Crystal record: CaLa2Ir (R-3m)

The starting structure is a calculated one from the Alexandria database (agm003191752).

How was it computed?
The geometry is from r2SCAN (our DFT code, 500 eV cutoff) under symmetry constraints. Values from the hybrid HSE06 (our DFT code), PBEsol (our DFT code) and the machine-learned potential PET-OMat-S follow a separate relaxation.

Computing times, on virtual CPUs of a shared AMD EPYC server
Method | k-points | One run
r2SCAN (our DFT code) | 10×10×10 | 90 s on 1 CPU
r2SCAN (VASP) | 10×10×10 | not given
PBEsol (our DFT code) | 10×10×10 | 50 s on 1 CPU
r2SCAN+rVV10 (VASP) | 10×10×10 | not given
MS-PBEl (VASP) | 10×10×10 | not given
HSE06 (our DFT code) | 8×8×8 | 39 s on 8 CPUs
PET-OMat-S | n/a | under 1 s on 1 CPU
One run is the wall time to compute the 4-atom cell from scratch, at fixed geometry with those k-points, plus any analysis of its bands, orbitals and charges, which differs between methods.

The Fermi velocity is from interpolated bands, which at times puts it 10 to 20% too low. HSE06 tends to make a metal's bands too wide and its moments too large, so a GGA is often nearer to measurement. The density of states is a broadened average over interpolated bands, and can be 20% or more from the value at the Fermi level itself.

What does the calculation predict?
Property | r2SCAN | HSE06 | PBEsol | PET-OMat-S
Formation energy (eV/atom) | −0.480 | −0.496 | −0.358 | −0.440
Volume per atom (Å³) | 38.10 | 38.48 | 35.83 | 37.59
Bulk modulus (GPa) | n/a | 25 | 23 | 23
Density of states at E_F (states/eV per atom) | 0.92 | 0.73 | 1.05 | n/a
Shear modulus (GPa) | n/a | 11 | 11 | 10
Debye temperature from elasticity (K) | n/a | 141 | 138 | 135
Highest phonon at Γ (cm⁻¹) | 134 | 137 | 136 | 132
Mean Fermi velocity (10⁵ m/s) | 3.3 | 3.8 | 3.0 | n/a

It has no band gap in r2SCAN. It has none in HSE06 either.

What is known of its stability?
At 0 K, r2SCAN finds no imaginary vibration at the zone centre.

Where are the atoms?
data_CaLa2Ir
_symmetry_space_group_name_H-M 'R-3m'
_symmetry_Int_Tables_number 166
_cell_length_a 4.184
_cell_length_b 4.184
_cell_length_c 30.161
_cell_angle_alpha 90
_cell_angle_beta 90
_cell_angle_gamma 120
loop_
_atom_site_label
_atom_site_fract_x
_atom_site_fract_y
_atom_site_fract_z
Ca1 0 0 0
La1 0 0 0.2175
Ir1 0 0 0.5